Relaxed structures: In3GaTeSe3

The Se and Te atoms of In3GaTeSe3 were arranged in different patterns on the sites that they share. All patterns used one cell of 16 atoms with 8 of these sites, and the atoms and the lattice relaxed.

In3GaTeSe3 (Pm), Pm order with 39% unlike pairs, relaxed in rev-vdW-DF2 (VASP):
{"group": "Pm", "cell": {"a": 7.035, "b": 4.077, "c": 17.051, "beta": 97.75}, "sites": [["Ga", "1a", 0.4999, 0, 0.5007], ["Ga", "1b", 0.9999, 0.5, 0.4993], ["In", "1a", 0.0001, 0, 0.0003], ["In", "1a", 0.4445, 0, 0.3449], ["In", "1a", 0.9407, 0, 0.8347], ["In", "1b", 0.4489, 0.5, 0.8329], ["In", "1b", 0.4999, 0.5, 0.999], ["In", "1b", 0.9523, 0.5, 0.3429], ["Se", "1a", 0.0909, 0, 0.2675], ["Se", "1a", 0.1867, 0, 0.5626], ["Se", "1a", 0.5872, 0, 0.7572], ["Se", "1a", 0.6906, 0, 0.0755], ["Se", "1b", 0.1915, 0.5, 0.076], ["Se", "1b", 0.6871, 0.5, 0.5631], ["Te", "1b", 0.0805, 0.5, 0.7436], ["Te", "1b", 0.5839, 0.5, 0.2538]]}

In3GaTeSe3 (Pm), Pm order with 33% unlike pairs, relaxed in rev-vdW-DF2 (VASP):
{"group": "Pm", "cell": {"a": 7.026, "b": 4.078, "c": 16.944, "beta": 96.95}, "sites": [["Ga", "1a", 0.5069, 0, 0.505], ["Ga", "1b", 0.0078, 0.5, 0.5056], ["In", "1a", 0.4586, 0, 0.3482], ["In", "1a", 0.9368, 0, 0.8229], ["In", "1a", 0.9826, 0, 0.9893], ["In", "1b", 0.4375, 0.5, 0.824], ["In", "1b", 0.4881, 0.5, 0.9908], ["In", "1b", 0.9653, 0.5, 0.3488], ["Se", "1a", 0.1049, 0, 0.2726], ["Se", "1a", 0.1924, 0, 0.5685], ["Se", "1a", 0.5802, 0, 0.7474], ["Se", "1a", 0.6752, 0, 0.0663], ["Se", "1b", 0.0816, 0.5, 0.7473], ["Se", "1b", 0.6918, 0.5, 0.5679], ["Te", "1b", 0.1764, 0.5, 0.0824], ["Te", "1b", 0.6021, 0.5, 0.2565]]}

In3GaTeSe3 (Pm), Pm order with 28% unlike pairs, relaxed in rev-vdW-DF2 (VASP):
{"group": "Pm", "cell": {"a": 7.038, "b": 4.073, "c": 17.053, "beta": 98.55}, "sites": [["Ga", "1a", 0.4991, 0, 0.5046], ["Ga", "1b", 0.9977, 0.5, 0.5068], ["In", "1a", 0.4456, 0, 0.3477], ["In", "1a", 0.9449, 0, 0.823], ["In", "1a", 0.9991, 0, 0.9889], ["In", "1b", 0.4482, 0.5, 0.8232], ["In", "1b", 0.5111, 0.5, 0.9895], ["In", "1b", 0.9371, 0.5, 0.3509], ["Se", "1a", 0.1888, 0, 0.5681], ["Se", "1a", 0.5848, 0, 0.7465], ["Se", "1a", 0.6991, 0, 0.0668], ["Se", "1b", 0.0864, 0.5, 0.748], ["Se", "1b", 0.5825, 0.5, 0.272], ["Se", "1b", 0.6863, 0.5, 0.5687], ["Te", "1a", 0.0726, 0, 0.2592], ["Te", "1b", 0.205, 0.5, 0.0797]]}
